Relaxed structures: TaVNb2O10

Biaxial strain was applied to TaVNb2O10 in the (010) plane. Positive strain is tensile. Indices refer to the conventional cell of the ordered crystal (P1). The atoms and the rest of the lattice relaxed, so that the only stress is the imposed one.

TaVNb2O10 (P1), -1.5% biaxial strain in the (010) plane, relaxed in PBE (VASP):
14
Lattice="0.997 0.5009 -5.4678 -1.1056 5.3131 0.0152 6.5461 0.0002 0.0179" pbc="T T T"
O 6.36 5.761 -5.426
Nb 2.751 1.046 -5.251
O 4.855 1.234 -4.627
O 4.638 4.027 -4.552
O 1.7 4.839 -3.666
O 2.725 2.205 -3.611
Ta 4.716 2.284 -2.905
O -0.047 2.933 -2.778
Nb 1.725 3.512 -2.475
O 3.79 3.656 -1.78
O 4.753 0.965 -1.71
O 1.704 1.845 -1
O 1.638 4.553 -0.813
V 3.7 4.745 -0.177

TaVNb2O10 (P1), -3% biaxial strain in the (010) plane, relaxed in PBE (VASP):
14
Lattice="0.9704 0.4849 -5.5526 -1.0888 5.2322 0.0205 6.4464 0.0002 0.0309" pbc="T T T"
O 6.259 5.643 -5.492
Nb 2.699 1.052 -5.323
O 4.787 1.203 -4.692
O 4.547 3.916 -4.628
O 2.66 2.187 -3.665
O 1.674 4.808 -3.692
Ta 4.634 2.217 -2.943
O -0.052 2.895 -2.835
Nb 1.7 3.488 -2.497
O 3.738 3.573 -1.792
O 4.693 0.913 -1.734
O 1.659 1.845 -1.006
O 1.609 4.494 -0.808
V 3.63 4.646 -0.168

TaVNb2O10 (P1), -4.5% biaxial strain in the (010) plane, relaxed in PBE (VASP):
14
Lattice="0.9481 0.4678 -5.6312 -1.0719 5.1513 0.0278 6.3467 0.0001 0.0386" pbc="T T T"
O 6.18 5.45 -5.506
Nb 2.643 1.063 -5.384
O 4.733 1.216 -4.787
O 4.372 3.827 -4.687
O 1.752 4.722 -3.763
O 2.582 2.094 -3.656
Ta 4.563 2.139 -2.983
O 6.263 2.947 -2.89
Nb 1.673 3.456 -2.522
O 4.749 0.838 -1.784
O 3.675 3.437 -1.769
O 1.503 1.891 -0.957
O 1.593 4.517 -0.865
V 3.564 4.547 -0.163

TaVNb2O10 (P1), -4.5% biaxial strain in the (010) plane, other dimensions held, relaxed in PBE (VASP):
14
Lattice="0.9798 0.4987 -5.3893 -1.0719 5.1514 0.0044 6.3468 0.0002 0.0014" pbc="T T T"
Nb 2.64 1.08 -5.188
O 6.212 5.414 -5.211
O 4.754 1.325 -4.66
O 4.292 3.907 -4.44
O 1.9 4.605 -3.796
O 2.603 1.948 -3.412
Ta 4.61 2.162 -2.866
O 6.234 3.112 -2.861
Nb 1.679 3.432 -2.485
O 4.939 0.818 -1.748
O 3.667 3.394 -1.655
O 1.633 4.656 -0.992
O 1.358 1.968 -0.883
V 3.564 4.56 -0.177
